Sr2Al3GaSe8 (Pm)

Sr2Al3GaSe8 was derived from BaGa2Se4 (Cccm) by replacing 75% of the Ga by Al in an ordered pattern, then replacing Ba by Sr.

How was it computed?
Structure relaxed by HSE06 in the program VASP. Relaxed separately: r2SCAN (VASP) and the machine-learned potential MACE-MPA-0.

Computing times, on virtual CPUs of a shared Intel Xeon server
Method | k-points | One run
HSE06 (VASP) | 3×3×2 | not given
r2SCAN (VASP) | 4×4×2 | not given
rSCAN (GPAW) | 4×4×2 | 9.2 min on 8 CPUs
MACE-MPA-0 | n/a | under 1 s on 1 CPU
One run is the wall time to compute the 14-atom cell from scratch, at fixed geometry with those k-points, plus any analysis of its bands, orbitals and charges, which differs between methods. Semilocal runs correct the energies, forces and stresses of HSE06 (VASP) for a coarse k-mesh, and a single run's time leaves them out.

The HSE06 k-mesh is coarse, which can put its gap about 0.05 eV off.

Where are the atoms?
data_Sr2Al3GaSe8
_symmetry_space_group_name_H-M 'Pm'
_symmetry_Int_Tables_number 6
_cell_length_a 6.239
_cell_length_b 11.077
_cell_length_c 6.338
_cell_angle_alpha 90
_cell_angle_beta 119.43
_cell_angle_gamma 90
loop_
_atom_site_label
_atom_site_fract_x
_atom_site_fract_y
_atom_site_fract_z
Al1 0.2586 0 0.5204
Al2 0.7414 0 0.4816
Al3 0.739 0.5 0.4786
Ga1 0.2622 0.5 0.5205
Se1 0 0.1649 0.5011
Se2 0.5021 0.334 0.4976
Se3 0.6799 0 0.8298
Se4 0.32 0 0.1723
Se5 0.8489 0.5 0.1676
Se6 0.1463 0.5 0.8298
Sr1 0.9998 0.2499 0.001

What does the calculation predict?
Property | HSE06 | r2SCAN | MACE-MPA-0
Band gap (eV) | 3.65 | 3.10 | n/a
Formation energy (eV/atom) | −1.384 | −1.418 | −1.231
Volume per atom (Å³) | 27.25 | 27.16 | 27.63
Bulk modulus (GPa) | n/a | n/a | 33

In HSE06 the gap is indirect; the valence edge is mainly Se p. The hybrid DD-RSH-CAM in the program VASP has no result, as it needs a permittivity, and no sound one was reached.

What is known of its stability?
At 0 K, MACE-MPA-0 finds no imaginary vibration in a supercell of 56 atoms.